Relaxed structures: CTe2

The crystal structure of CTe2 was changed from Pa-3 to octahedral (1T), Pbcn or Cmce. The composition was held, and the atoms and the lattice relaxed within each structure's symmetry.

CTe2 (Pa-3), relaxed in rev-vdW-DF2 (VASP):
{"group": "Pa-3", "cell": {"a": 7.461}, "sites": [["C", "4a", 0, 0, 0], ["Te", "8c", 0.1489, 0.1489, 0.1489]]}

CTe2 (P-3m1), unstable to distortion according to a learned potential, relaxed in rev-vdW-DF2 (VASP):
{"group": "P-3m1", "cell": {"a": 3.359, "c": 6.408}, "sites": [["C", "1a", 0, 0, 0], ["Te", "2d", "1/3", "2/3", 0.2429]]}

CTe2 (P-3m1), unstable to distortion according to a learned potential, relaxed in SCAN+rVV10 (VASP):
{"group": "P-3m1", "cell": {"a": 3.322, "c": 6.533}, "sites": [["C", "1a", 0, 0, 0], ["Te", "2d", "1/3", "2/3", 0.2375]]}

CTe2 (Pbcn), relaxed in r2SCAN+rVV10 (our DFT code):
{"group": "Pbcn", "cell": {"a": 6.469, "b": 8.312, "c": 7.613}, "sites": [["C", "4c", 0, 0.3643, 0.75], ["Te", "8d", 0.2442, 0.357, 0.8898]]}

CTe2 (Pbcn), relaxed in rev-vdW-DF2 (VASP):
{"group": "Pbcn", "cell": {"a": 6.411, "b": 8.212, "c": 7.584}, "sites": [["C", "4c", 0, 0.3649, 0.75], ["Te", "8d", 0.2482, 0.3553, 0.8926]]}

CTe2 (Pbcn), relaxed in SCAN+rVV10 (VASP):
{"group": "Pbcn", "cell": {"a": 6.435, "b": 8.307, "c": 7.602}, "sites": [["C", "4c", 0, 0.3633, 0.75], ["Te", "8d", 0.2448, 0.3544, 0.8921]]}

CTe2 (Cmce), relaxed in r2SCAN+rVV10 (our DFT code):
{"group": "Cmce", "cell": {"a": 6.95, "b": 6.299, "c": 9.15}, "sites": [["C", "4a", 0, 0, 0], ["Te", "8f", 0, 0.2351, 0.8683]]}

CTe2 (Cmce), relaxed in rev-vdW-DF2 (VASP):
{"group": "Cmce", "cell": {"a": 6.799, "b": 6.198, "c": 9.189}, "sites": [["C", "4a", 0, 0, 0], ["Te", "8f", 0, 0.2388, 0.8651]]}

CTe2 (Cmce), relaxed in SCAN+rVV10 (VASP):
{"group": "Cmce", "cell": {"a": 6.954, "b": 6.254, "c": 9.117}, "sites": [["C", "4a", 0, 0, 0], ["Te", "8f", 0, 0.2365, 0.8663]]}
